Crystal record: Mg16Sc6Co7 (Fm-3m)

The starting structure is that of Sc6Rh7Al16 (Fm-3m), with Rh replaced by Co, and Al replaced by Mg.

VASP relaxed the atoms and the lattice in PBE, with PBE PAW potentials (Mg, Sc_sv, Co), a 520 eV cutoff, Gaussian smearing of 0.1 eV and 4×4×4 k-points along the computed cell's own vectors. The spins are collinear and spin–orbit coupling is left out, so no moment has an orbital part. An atom's moment is the part within a sphere round it, so the atoms' moments needn't add up to the cell's. In a test, a search of spin orders like the one below ended with antiparallel spins for three in four known antiferromagnets, and with parallel ones for seven in eight ferromagnets.

Computing times, on virtual CPUs of a shared Intel Xeon server
Method | k-points | Work | Runs | Total CPU time
PBE (VASP) | 4×4×4 | 1 cell of 29 atoms, relaxed | 4 | 13 h
A total includes any relaxation, mostly from another method's geometry, and further runs for band edges, spin states, other properties or references, whose cells and meshes can differ.

A machine-learned potential finds that the relaxed structure, once disturbed, distorts and gains about 28 meV per atom or more. The PBE formation energy is against the pure elements, each relaxed by the same method, and has no fitted corrections. In a test on known compounds, such values lay typically 0.05 eV per atom from measured enthalpies, and over 0.18 in one case of ten.

The crystal is cubic (Fm-3m). Its 29-atom cell in POSCAR format:
Mg16Sc6Co7
1.0
0 6.4328 6.4328
6.4328 0 6.4328
6.4328 6.4328 0
Mg Sc Co
16 6 7
Direct
0.8835 0.8835 0.3494
0.8835 0.3494 0.8835
0.3494 0.8835 0.8835
0.8835 0.8835 0.8835
0.1165 0.1165 0.6506
0.1165 0.6506 0.1165
0.6506 0.1165 0.1165
0.1165 0.1165 0.1165
0.6645 0.6645 0.0065
0.6645 0.0065 0.6645
0.0065 0.6645 0.6645
0.6645 0.6645 0.6645
0.3355 0.3355 0.9935
0.3355 0.9935 0.3355
0.9935 0.3355 0.3355
0.3355 0.3355 0.3355
0.7027 0.7027 0.2973
0.2973 0.7027 0.2973
0.7027 0.2973 0.2973
0.2973 0.2973 0.7027
0.7027 0.2973 0.7027
0.2973 0.7027 0.7027
0 0 0
0 0 0.5
0.5 0 0.5
0 0.5 0.5
0.5 0.5 0
0 0.5 0
0.5 0 0

Spin moments in μB, in the same order of atoms:
PBE: 0.00 0.00 0.00 0.00 0.00 0.00 0.00 0.00 0.00 0.00 0.00 0.00 0.00 0.00 0.00 0.00 0.00 0.00 0.00 0.00 0.00 0.00 0.02 0.00 0.00 0.00 0.00 0.00 0.00

Property | Method and value
Net spin moment of the 29-atom cell | PBE gives 0.01 μB
Formation energy | PBE gives 0.049 eV/atom
Volume | PBE gives 18.36 Å³ per atom

In PBE the state given has no atom with a moment of 0.1 μB or more, and no gap or one of under 0.1 eV. Its spins started with sizes of 2.5 μB on Co. The crystal was first relaxed from a start with parallel spins, and two other patterns of signs were then tried at that geometry. The first state is the one given. The nearest other had no atom with a moment of 0.1 μB or more, with a net moment of 0.00 μB for this cell, and lay within 1 meV per atom of Co of it, above or below. So small a difference leaves the true order open. The relaxation kept the symmetry of the atoms and their starting spins. Any distortions of under 0.02 Å were then averaged out.

As the formation energy is positive, the crystal is unstable against its elements in this method.